Relaxed structures: TiGeO4

In TiGeO4, every Ge atom was replaced by Si or Zr. Each began in the structure of TiGeO4, and the atoms and the lattice relaxed within its symmetry.

TiGeO4 (Pmc21), relaxed in r2SCAN (VASP):
{"group": "Pmc2_1", "cell": {"a": 3.656, "b": 8.544, "c": 4.856}, "sites": [["Ge", "2b", 0.5, 0.3906, 0.9095], ["O", "2a", 0, 0.0779, 0.4548], ["O", "2a", 0, 0.3485, 0.9871], ["O", "2b", 0.5, 0.1756, 0.0029], ["O", "2b", 0.5, 0.4171, 0.551], ["Ti", "2a", 0, 0.1236, 0.0947]]}

TiGeO4 (Pmc21), relaxed in PBEsol (VASP):
{"group": "Pmc2_1", "cell": {"a": 3.666, "b": 8.561, "c": 5.08}, "sites": [["Ge", "2b", 0.5, 0.3938, 0.9212], ["O", "2a", 0, 0.0693, 0.4229], ["O", "2a", 0, 0.3477, 0.9888], ["O", "2b", 0.5, 0.1779, 0.0066], ["O", "2b", 0.5, 0.4206, 0.5778], ["Ti", "2a", 0, 0.1224, 0.0826]]}

TiSiO4 (Pmc21), relaxed in r2SCAN (VASP):
{"group": "Pmc2_1", "cell": {"a": 3.632, "b": 8.164, "c": 5.383}, "sites": [["O", "2a", 0, 0.0642, 0.3766], ["O", "2a", 0, 0.3585, 0.9639], ["O", "2b", 0.5, 0.1921, 0.0016], ["O", "2b", 0.5, 0.462, 0.659], ["Si", "2b", 0.5, 0.3996, 0.9435], ["Ti", "2a", 0, 0.1257, 0.0554]]}

TiSiO4 (Pmc21), relaxed in PBEsol (VASP):
{"group": "Pmc2_1", "cell": {"a": 3.62, "b": 8.288, "c": 5.506}, "sites": [["O", "2a", 0, 0.0529, 0.348], ["O", "2a", 0, 0.3582, 0.9731], ["O", "2b", 0.5, 0.1929, 0.9959], ["O", "2b", 0.5, 0.4732, 0.6844], ["Si", "2b", 0.5, 0.4007, 0.9581], ["Ti", "2a", 0, 0.125, 0.0405]]}

TiZrO4 (Pmc21), relaxed in r2SCAN (VASP):
{"group": "Pmc2_1", "cell": {"a": 3.871, "b": 9.396, "c": 6.14}, "sites": [["O", "2a", 0, 0.0043, 0.2595], ["O", "2a", 0, 0.3123, 0.0381], ["O", "2b", 0.5, 0.1481, 0.9903], ["O", "2b", 0.5, 0.4689, 0.71], ["Ti", "2a", 0, 0.1029, 0.0102], ["Zr", "2b", 0.5, 0.3769, 0.9919]]}

TiZrO4 (Pmc21), held on the lattice of TiGeO4, relaxed in r2SCAN (VASP):
{"group": "Pmc2_1", "cell": {"a": 3.654, "b": 8.552, "c": 4.844}, "sites": [["O", "2a", 0, 0.0974, 0.5242], ["O", "2a", 0, 0.3279, 0.9999], ["O", "2b", 0.5, 0.1337, 0.0395], ["O", "2b", 0.5, 0.4103, 0.4427], ["Ti", "2a", 0, 0.1138, 0.1535], ["Zr", "2b", 0.5, 0.3636, 0.8402]]}

TiZrO4 (Pmc21), held on the lattice of TiGeO4, relaxed in PBEsol (VASP):
{"group": "Pmc2_1", "cell": {"a": 3.666, "b": 8.561, "c": 5.081}, "sites": [["O", "2a", 0, 0.0891, 0.4897], ["O", "2a", 0, 0.3289, 0.0043], ["O", "2b", 0.5, 0.1382, 0.0332], ["O", "2b", 0.5, 0.4114, 0.4779], ["Ti", "2a", 0, 0.1117, 0.1384], ["Zr", "2b", 0.5, 0.3688, 0.8567]]}
